Relaxed structures: Mg2Mo3O8

In Mg2Mo3O8, one Mg atom in 4 (4-fold site) was replaced by Si or Zr. All runs used one cell of 26 atoms, in which the atoms and the lattice relaxed.

Mg2Mo3O8 (P63mc), relaxed in BEEF-vdW (VASP) (doubtful: this method may have relaxed the cell to another structure than the given one):
{"group": "P6_3mc", "cell": {"a": 5.818, "c": 10.438}, "sites": [["Mg", "2b", "1/3", "2/3", 0.0197], ["Mg", "2b", "1/3", "2/3", 0.4143], ["Mo", "6c", 0.1824, 0.3647, 0.6997], ["O", "2a", 0, 0, 0.1029], ["O", "2b", "1/3", "2/3", 0.8365], ["O", "6c", 0.0329, 0.5164, 0.569], ["O", "6c", 0.1683, 0.3366, 0.2927]]}

Si substituting for Mg (4-fold site) in Mg2Mo3O8 (P63mc), 1 in 4, relaxed in r2SCAN (VASP) (doubtful: this method may have relaxed the cell to another structure than the given one):
{"group": "P3m1", "cell": {"a": 5.686, "c": 10.336}, "sites": [["Mg", "1a", 0, 0, 0.5152], ["Mg", "1a", 0, 0, 0.9119], ["Mg", "1c", "2/3", "1/3", 0.4165], ["Mo", "3d", 0.1521, 0.3042, 0.1976], ["Mo", "3d", 0.5152, 0.0304, 0.7036], ["O", "1a", 0, 0, 0.3333], ["O", "1b", "1/3", "2/3", 0.1005], ["O", "1b", "1/3", "2/3", 0.6034], ["O", "1c", "2/3", "1/3", 0.8515], ["O", "3d", 0.1663, 0.3325, 0.7995], ["O", "3d", 0.3436, 0.1718, 0.0527], ["O", "3d", 0.365, 0.1825, 0.5714], ["O", "3d", 0.5022, 0.0043, 0.295], ["Si", "1c", "2/3", "1/3", 0.0113]]}

Si substituting for Mg (4-fold site) in Mg2Mo3O8 (P63mc), 1 in 4, relaxed in PBEsol (VASP) (doubtful: this method may have relaxed the cell to another structure than the given one):
{"group": "P3m1", "cell": {"a": 5.675, "c": 10.308}, "sites": [["Mg", "1a", 0, 0, 0.515], ["Mg", "1a", 0, 0, 0.9118], ["Mg", "1c", "2/3", "1/3", 0.4174], ["Mo", "3d", 0.1527, 0.3053, 0.1967], ["Mo", "3d", 0.515, 0.0301, 0.7042], ["O", "1a", 0, 0, 0.3315], ["O", "1b", "1/3", "2/3", 0.0995], ["O", "1b", "1/3", "2/3", 0.6041], ["O", "1c", "2/3", "1/3", 0.8506], ["O", "3d", 0.1668, 0.3337, 0.8001], ["O", "3d", 0.3412, 0.1706, 0.0535], ["O", "3d", 0.366, 0.183, 0.5719], ["O", "3d", 0.502, 0.004, 0.2938], ["Si", "1c", "2/3", "1/3", 0.012]]}

Si substituting for Mg (4-fold site) in Mg2Mo3O8 (P63mc), 1 in 4, relaxed in BEEF-vdW (VASP) (doubtful: this method may have relaxed the cell to another structure than the given one):
{"group": "P3m1", "cell": {"a": 5.743, "c": 10.442}, "sites": [["Mg", "1a", 0, 0, 0.5149], ["Mg", "1a", 0, 0, 0.9116], ["Mg", "1c", "2/3", "1/3", 0.4169], ["Mo", "3d", 0.1526, 0.3053, 0.1974], ["Mo", "3d", 0.515, 0.0301, 0.7039], ["O", "1a", 0, 0, 0.3324], ["O", "1b", "1/3", "2/3", 0.1005], ["O", "1b", "1/3", "2/3", 0.6032], ["O", "1c", "2/3", "1/3", 0.8515], ["O", "3d", 0.1669, 0.3337, 0.7993], ["O", "3d", 0.3445, 0.1723, 0.0526], ["O", "3d", 0.3651, 0.1826, 0.572], ["O", "3d", 0.5016, 0.0032, 0.2949], ["Si", "1c", "2/3", "1/3", 0.0113]]}

Zr substituting for Mg (4-fold site) in Mg2Mo3O8 (P63mc), 1 in 4, relaxed in r2SCAN (VASP) (doubtful: this method may have relaxed the cell to another structure than the given one):
26
Lattice="5.8656 0 0 -2.9328 5.08 -0.0003 0 -0.0001 9.9873" pbc="T T T"
O 2.918 0.233 0.489
O 1.65 2.429 0.49
O 4.185 2.429 0.49
Zr -0.015 3.39 0.946
O 5.851 0.004 1.029
Mo 1.632 0.954 1.958
Mo 4.204 0.954 1.958
Mo 2.918 3.183 1.958
O -0.015 1.845 2.82
O -1.355 4.164 2.821
O 1.325 4.164 2.821
O 2.918 1.697 3.39
Mg -0.015 3.391 4.21
Mg 2.918 1.696 5.301
O -1.324 2.634 5.713
O 1.294 2.634 5.713
O -0.015 4.903 5.712
O 5.851 0.003 6.071
Mo -0.015 1.864 7.066
Mo -1.337 4.153 7.067
Mo 1.307 4.153 7.067
O 1.469 0.86 7.94
O 4.367 0.86 7.94
O 2.918 3.37 7.94
O -0.015 3.39 8.542
Mg 2.918 1.697 9.018

Zr substituting for Mg (4-fold site) in Mg2Mo3O8 (P63mc), 1 in 4, relaxed in PBEsol (VASP) (doubtful: this method may have relaxed the cell to another structure than the given one):
26
Lattice="5.8374 0 0 -2.9187 5.0566 -0.0014 0 -0.0024 10.0224" pbc="T T T"
O 2.904 0.229 0.491
O 1.638 2.42 0.496
O 4.17 2.42 0.496
O 5.823 0.002 1.032
Zr -0.015 3.377 1.047
Mo 1.619 0.945 1.951
Mo 4.189 0.945 1.951
Mo 2.904 3.174 1.952
O -0.015 1.822 2.835
O -1.359 4.149 2.836
O 1.329 4.149 2.836
O 2.904 1.688 3.37
Mg -0.015 3.372 4.247
Mg 2.904 1.687 5.295
O -1.319 2.62 5.736
O 1.289 2.62 5.736
O -0.015 4.878 5.735
O 5.823 0.002 6.1
Mo -0.015 1.853 7.086
Mo -1.331 4.133 7.086
Mo 1.301 4.133 7.086
O 1.458 0.853 7.961
O 4.35 0.853 7.961
O 2.904 3.359 7.962
O -0.015 3.373 8.536
Mg 2.904 1.689 9.045
